Relaxed structures: SnSi2C3

Biaxial strain was applied to SnSi2C3 in the (001) plane. Positive strain is tensile. Indices refer to the conventional cell of the ordered crystal (Cm). The atoms and the rest of the lattice relaxed, so that the only stress is the imposed one.

SnSi2C3 (Cm), -1.5% biaxial strain in the (001) plane, relaxed in PBE:
{"group": "Cm", "cell": {"a": 16.729, "b": 3.211, "c": 5.689, "beta": 109.09}, "sites": [["C", "2a", 0.0011, 0.5, 0.5066], ["C", "2a", 0.011, 0, 0.0128], ["C", "2a", 0.1584, 0.5, 0.0193], ["C", "2a", 0.164, 0, 0.4727], ["C", "2a", 0.3281, 0.5, 0.4669], ["C", "2a", 0.3379, 0, 0.0345], ["Si", "2a", 0.0424, 0, 0.3748], ["Si", "2a", 0.0431, 0.5, 0.8825], ["Si", "2a", 0.2051, 0.5, 0.3631], ["Si", "2a", 0.3755, 0, 0.3751], ["Sn", "2a", 0.2057, 0, 0.873], ["Sn", "2a", 0.3778, 0.5, 0.8688]]}

SnSi2C3 (Cm), -0.75% biaxial strain in the (001) plane, relaxed in PBE:
{"group": "Cm", "cell": {"a": 16.857, "b": 3.236, "c": 5.683, "beta": 109.28}, "sites": [["C", "2a", 0.001, 0.5, 0.5058], ["C", "2a", 0.011, 0, 0.0117], ["C", "2a", 0.1582, 0.5, 0.0186], ["C", "2a", 0.164, 0, 0.4728], ["C", "2a", 0.3281, 0.5, 0.4669], ["C", "2a", 0.3377, 0, 0.0336], ["Si", "2a", 0.0425, 0, 0.3745], ["Si", "2a", 0.0431, 0.5, 0.882], ["Si", "2a", 0.2051, 0.5, 0.3638], ["Si", "2a", 0.3754, 0, 0.3754], ["Sn", "2a", 0.2057, 0, 0.8745], ["Sn", "2a", 0.3779, 0.5, 0.8703]]}

SnSi2C3 (Cm), +0.75% biaxial strain in the (001) plane, relaxed in PBE:
{"group": "Cm", "cell": {"a": 17.057, "b": 3.285, "c": 5.67, "beta": 109.12}, "sites": [["C", "2a", 0.0011, 0.5, 0.4975], ["C", "2a", 0.0109, 0, 0.0119], ["C", "2a", 0.1579, 0.5, 0.2986], ["C", "2a", 0.164, 0, 0.8551], ["C", "2a", 0.328, 0.5, 0.1892], ["C", "2a", 0.3375, 0, 0.643], ["Si", "2a", 0.0429, 0, 0.7117], ["Si", "2a", 0.0432, 0.5, 0.2056], ["Si", "2a", 0.205, 0.5, 0.0452], ["Si", "2a", 0.3753, 0, 0.3746], ["Sn", "2a", 0.2059, 0, 0.5344], ["Sn", "2a", 0.3782, 0.5, 0.8832]]}

SnSi2C3 (Cm), +1.5% biaxial strain in the (001) plane, relaxed in PBE:
{"group": "Cm", "cell": {"a": 17.119, "b": 3.309, "c": 5.664, "beta": 108.68}, "sites": [["C", "2a", 0.0011, 0.5, 0.4981], ["C", "2a", 0.0108, 0, 0.0126], ["C", "2a", 0.1578, 0.5, 0.299], ["C", "2a", 0.164, 0, 0.855], ["C", "2a", 0.328, 0.5, 0.1892], ["C", "2a", 0.3374, 0, 0.6436], ["Si", "2a", 0.0431, 0, 0.7123], ["Si", "2a", 0.0433, 0.5, 0.2062], ["Si", "2a", 0.205, 0.5, 0.0446], ["Si", "2a", 0.3752, 0, 0.3742], ["Sn", "2a", 0.206, 0, 0.5332], ["Sn", "2a", 0.3784, 0.5, 0.8821]]}

SnSi2C3 (Cm), +1.5% biaxial strain in the (001) plane, other dimensions held, relaxed in PBE:
{"group": "Cm", "cell": {"a": 17.152, "b": 3.309, "c": 5.685, "beta": 108.89}, "sites": [["C", "2a", 0.0011, 0.5, 0.4979], ["C", "2a", 0.0108, 0, 0.0122], ["C", "2a", 0.1579, 0.5, 0.2989], ["C", "2a", 0.164, 0, 0.855], ["C", "2a", 0.328, 0.5, 0.189], ["C", "2a", 0.3374, 0, 0.6433], ["Si", "2a", 0.043, 0, 0.7122], ["Si", "2a", 0.0434, 0.5, 0.2059], ["Si", "2a", 0.205, 0.5, 0.045], ["Si", "2a", 0.3751, 0, 0.3744], ["Sn", "2a", 0.2059, 0, 0.5337], ["Sn", "2a", 0.3783, 0.5, 0.8824]]}
